Relaxed structures: MgZnO2

Films of MgZnO2 with (010) faces were cut to different thicknesses. Each has the bulk's composition, and bare surfaces. Indices refer to the conventional cell of the ordered crystal (Cmmm). On the tetragonal axes of the simpler crystal in which Mg and Zn aren't told apart, (010) is of the type {110}. The in-plane lattice was held at the bulk's, and all atoms relaxed.

The (010) surface of MgZnO2 (Cmmm), 3.9 Å film, relaxed in LDA (VASP):
8
Lattice="3.2461 0 0 0 7.657 0 0 0 15.8406" pbc="T T F"
O 0 0 6.567
Mg 1.623 3.829 6.57
Zn 0 1.3 7.92
O 1.623 2.48 7.92
O 1.623 5.177 7.92
Zn 0 6.357 7.92
O 0 0 9.273
Mg 1.623 3.829 9.271

The (010) surface of MgZnO2 (Cmmm), 7.7 Å film, relaxed in LDA (VASP):
16
Lattice="3.2461 0 0 0 7.657 0 0 0 19.6944" pbc="T T F"
O 0 0 6.436
Mg 1.623 3.829 6.666
Zn 0 1.323 7.758
Zn 0 6.334 7.758
O 1.623 2.437 7.935
O 1.623 5.22 7.935
O 0 0 9.29
Mg 1.623 3.829 9.413
Mg 1.623 0 10.282
O 0 3.829 10.404
O 1.623 1.391 11.76
O 1.623 6.266 11.76
Zn 0 2.505 11.936
Zn 0 5.152 11.936
Mg 1.623 0 13.029
O 0 3.829 13.259

The (010) surface of MgZnO2 (Cmmm), 11.6 Å film, relaxed in LDA (VASP):
24
Lattice="3.2461 0 0 0 7.657 0 0 0 23.5481" pbc="T T F"
O 0 0 6.449
Mg 1.623 3.829 6.642
Zn 0 1.316 7.781
Zn 0 6.341 7.781
O 1.623 2.439 7.918
O 1.623 5.218 7.918
O 0 0 9.32
Mg 1.623 3.829 9.372
Mg 1.623 0 10.349
O 0 3.829 10.369
O 1.623 1.39 11.774
Zn 0 2.424 11.774
Zn 0 5.233 11.774
O 1.623 6.267 11.774
Mg 1.623 0 13.199
O 0 3.829 13.179
O 0 0 14.228
Mg 1.623 3.829 14.176
O 1.623 2.439 15.63
O 1.623 5.218 15.63
Zn 0 1.316 15.767
Zn 0 6.341 15.767
Mg 1.623 3.829 16.906
O 0 0 17.099

The (010) surface of MgZnO2 (Cmmm), 15.4 Å film, relaxed in LDA (VASP):
32
Lattice="3.2461 0 0 0 7.657 0 0 0 27.4019" pbc="T T F"
O 0 0 6.444
Mg 1.623 3.829 6.646
Zn 0 1.317 7.776
Zn 0 6.34 7.776
O 1.623 2.439 7.921
O 1.623 5.218 7.921
O 0 0 9.311
Mg 1.623 3.829 9.38
Mg 1.623 0 10.334
O 0 3.829 10.377
O 1.623 1.394 11.761
Zn 0 2.435 11.793
Zn 0 5.222 11.793
O 1.623 6.263 11.761
Mg 1.623 0 13.161
O 0 3.829 13.208
O 0 0 14.194
Mg 1.623 3.829 14.241
Zn 0 1.393 15.609
O 1.623 2.435 15.641
O 1.623 5.222 15.641
Zn 0 6.264 15.609
O 0 0 17.025
Mg 1.623 3.829 17.068
Mg 1.623 0 18.022
O 0 3.829 18.09
O 1.623 1.389 19.481
O 1.623 6.268 19.481
Zn 0 2.512 19.626
Zn 0 5.145 19.626
Mg 1.623 0 20.756
O 0 3.829 20.958
